Tetragonal Na2Li2SeTe from first principles

Na2Li2SeTe was modelled from Na2Cu2SeTe (P4mm; itself made from NaCuSe by substitution) by replacing Cu by Li.

We optimised the atoms and lattice with plane-wave LDA in VASP, keeping the symmetry. We then ran revPBE (GPAW) on the result. For comparison we relaxed it with the machine-learned potential PET-OMat-S.

Computing times, on virtual CPUs of a shared server
Method | k-points | One run
LDA (VASP) | 7×7×4 | not given
revPBE (GPAW) | 7×7×4 | 82 s on 2 CPUs
PET-OMat-S | n/a | under 1 s on 1 CPU
One run is the wall time to compute the 6-atom cell from scratch, at fixed geometry with those k-points, plus any analysis of its bands, orbitals and charges, which differs between methods.

Spin-orbit coupling is left out of the properties listed below, though the crystal holds Te.

The crystal is tetragonal (P4mm). Its primitive cell in fractional coordinates:
a, b, c = 4.262, 4.262, 6.94 Å; α, β, γ = 90°, 90°, 90°
Na 0.5 0.5 0.1627
Na 0 0 0.8601
Li 0 0.5 0.4859
Li 0.5 0 0.4859
Se 0 0 0.2788
Te 0.5 0.5 0.7266

Property | Method and value
Band gap (eV) | LDA gives 2.01, revPBE gives 2.31
Formation energy (eV/atom) | LDA gives −1.102, PET-OMat-S gives −1.087
Volume per atom (Å³) | LDA gives 21.01, PET-OMat-S gives 22.84
Bulk modulus (GPa) | PET-OMat-S gives 26
Harmonic-mean electron mass (m_e) | LDA gives 0.260

In LDA the gap is nearly direct; the valence edge is mainly Te p; the conduction edge is mainly Na s and Se s.

At 0 K, PET-OMat-S finds no imaginary vibration in a supercell of 24 atoms.